GePBr (P3m1)

This crystal was built from SnPI (P3m1; itself made from SnS2 by substitution) by replacing I by Br, then replacing Sn by Ge.

GPAW relaxed the cell in PBE+D3(BJ), with GPAW's PBE PAW data sets, plane waves to 550 eV, Gaussian smearing of 0.1 eV, D3(BJ) dispersion. A copy was also relaxed with r2SCAN+rVV10 (VASP).

Computing times, on virtual CPUs of a shared server
Method | k-points | One run
PBE+D3(BJ) (GPAW) | 11×11×6 | 60 s on 2 CPUs
r2SCAN+rVV10 (VASP) | 11×11×6 | not given
One run is the wall time to compute the 3-atom cell from scratch, at fixed geometry with those k-points, plus any analysis of its bands, orbitals and charges, which differs between methods.

A machine-learned potential finds that this structure, once disturbed, distorts and gains at least 168 meV per atom. The formation energy's elemental references include the Br2 molecule and orthorhombic P. In r2SCAN+rVV10, the valence edge lies off the points of symmetry and was only roughly located, which at times puts the hole mass 10% or more off.

data_GePBr
_symmetry_space_group_name_H-M 'P3m1'
_symmetry_Int_Tables_number 156
_cell_length_a 3.636
_cell_length_b 3.636
_cell_length_c 5.904
_cell_angle_alpha 90
_cell_angle_beta 90
_cell_angle_gamma 120
loop_
_atom_site_label
_atom_site_fract_x
_atom_site_fract_y
_atom_site_fract_z
P1 0.6667 0.3333 0.7664
Ge1 0 0 0.9496
Br1 0.3333 0.6667 0.284

Ge has 3 Br at 2.88 and 3 P at 2.36 Å.

Property | PBE+D3(BJ) | r2SCAN+rVV10
Band gap (eV) | 0.00 | 0.35
Formation energy (eV/atom) | −0.142 | −0.136
Volume per atom (Å³) | 22.53 | 23.12
Harmonic-mean electron mass (m_e) | n/a | 0.380
Harmonic-mean hole mass (m_e) | n/a | 0.73

It has no band gap in PBE+D3(BJ).

At 0 K, local-orbital optB88-vdW in the program CP2K finds it unstable, with imaginary vibration at the zone centre (down to 44i cm⁻¹).